Crystal record: Ba2VSeS3 (P21)

This crystal was built from Ba2VS4 (P21/m) by replacing 25% of the S by Se in an ordered pattern.

How was it computed?
VASP relaxed the cell in r2SCAN, with PBE PAW potentials (S, V_sv, Se, Ba_sv_GW), a 520 eV cutoff, Gaussian smearing of 0.1 eV. A copy was also relaxed with PBEsol (VASP) and the machine-learned potential PET-OMat-S.

Computing times, on virtual CPUs of a shared Intel Xeon server
Method | k-points | One run
r2SCAN (VASP) | 5×5×4 | 13 min on 16 CPUs
PBEsol (VASP) | 5×5×4 | 7 min on 16 CPUs
HSE06 (VASP) | 3×3×2 | 23 min on 16 CPUs
PET-OMat-S | n/a | under 1 s on 1 CPU
One run is the wall time to compute the 14-atom cell from scratch, at fixed geometry with those k-points, plus any analysis of its bands, orbitals and charges, which differs between methods.

The formation energy's elemental references include the S8 molecule. The spins were started parallel, and another order may lie lower. The k-mesh alone can make changes of about 3% in the density of states, so its trend here is hardly resolved.

Where are the atoms?
The crystal is monoclinic, P21 (No. 4), with a = 6.805 Å, b = 6.783 Å, c = 9.119 Å, β = 109.4°. Its sites are S 2a (0.139, 0.252, 0.959), 2a (0.079, 0.248, 0.351), 2a (0.488, 0.497, 0.722); Se 2a (0.474, 0.010, 0.716); V 2a (0.296, 0.244, 0.215); Ba 2a (0.184, 0.746, 0.414), 2a (0.711, 0.253, 0.038).

What is known of its stability?
At 0 K, PET-OMat-S finds no imaginary vibration in a supercell of 56 atoms. Its r2SCAN energy of mixing from Ba2VS4 and Ba2VSe4 in the P21/m structure is +10 meV/atom.

What does the calculation predict?
Method | Formation energy (eV/atom) | Spin moment per atom (μB) | Volume per atom (Å³) | Bulk modulus (GPa)
r2SCAN | −1.851 | 0.14 | 28.36 | n/a
PBEsol | −1.585 | 0.14 | 26.26 | n/a
PET-OMat-S | −1.550 | n/a | 29.29 | 25

It has no band gap in r2SCAN, and the states at the Fermi level are mainly V d. PBEsol+DMFT in the program w2dynamics has no result, as its self-consistent loop didn't settle.